Trigonal AuCuZn from first principles

The starting structure is a calculated one from the Alexandria database (agm003158901).

Method
The geometry is from r2SCAN (our DFT code, 500 eV cutoff) under symmetry constraints. Values from the hybrid HSE06 (our DFT code) follow a separate relaxation.

Computing times, on virtual CPUs of a shared AMD EPYC server
Method | k-points | One run
r2SCAN (our DFT code) | 11×11×14 | 61 s on 1 CPU
r2SCAN (VASP) | 11×11×14 | not given
r2SCAN+SOC (our DFT code) | 11×11×14 | 2.8 min on 4 CPUs
r2SCAN-L (VASP) | 11×11×14 | not given
HSE06 (our DFT code) | 9×9×11 | 46 s on 4 CPUs
HSEsol (our DFT code) | 9×9×11 | 48 s on 4 CPUs
One run is the wall time to compute the 3-atom cell from scratch, at fixed geometry with those k-points, plus any analysis of its bands, orbitals and charges, which differs between methods.

The plasma energy is the unscreened one, from the bands' slopes on the Fermi surface, which was sampled on a fine grid of its own, and not on the k-mesh. It is not the plasmon's energy, which is shifted by transitions between bands. Among metals that have been measured, Drude fits to optical data mostly come within 10% of such values for simple and noble metals. They are up to about 40% lower for transition metals and their compounds, and lower still for strongly correlated ones. The mean over directions is a root mean square. Spin-orbit coupling can matter with Au: in tests on metals with 5d elements, it lowered the plasma energy by 5% typically and 17% at most. The product ρλ of resistivity and mean free path follows from the Fermi surface alone, which was sampled on a fine grid of its own, and not on the k-mesh. It assumes one mean free path λ for all electrons, and gives neither ρ nor λ by itself. The smaller it is, the less resistivity a thin film's or wire's surfaces add. As a guide to real films it is rough: among metals that have been measured, fits to resistivity against thickness match it for some, and are larger for most, at times tenfold. The mean over directions is a harmonic one. Spin-orbit coupling can matter with Au: in tests on W and Pt, it raised ρλ by 10 to 25%. HSE06 tends to make a metal's bands too wide and its moments too large, so a GGA is often nearer to measurement.

Properties
Property | r2SCAN | HSE06
Formation energy (eV/atom) | −0.101 | −0.148
Volume per atom (Å³) | 14.25 | 14.62
Drude plasma energy (mean over directions), in eV | 8.44 | n/a
Resistivity times mean free path, ρλ (mean over directions), in 10⁻¹⁶ Ω m² | 8.46 | n/a

It has no band gap in r2SCAN. It has none in HSE06 or HSEsol either.

Stability
At 0 K, PBEsol in our DFT code finds an imaginary vibration in a supercell of 240 atoms, which may only come from too few k-points.

Structure
data_AuCuZn
_symmetry_space_group_name_H-M 'P3m1'
_symmetry_Int_Tables_number 156
_cell_length_a 4.226
_cell_length_b 4.226
_cell_length_c 2.764
_cell_angle_alpha 90
_cell_angle_beta 90
_cell_angle_gamma 120
loop_
_atom_site_label
_atom_site_fract_x
_atom_site_fract_y
_atom_site_fract_z
Cu1 0 0 0.0006
Zn1 0.6667 0.3333 0.8663
Au1 0.3333 0.6667 0.445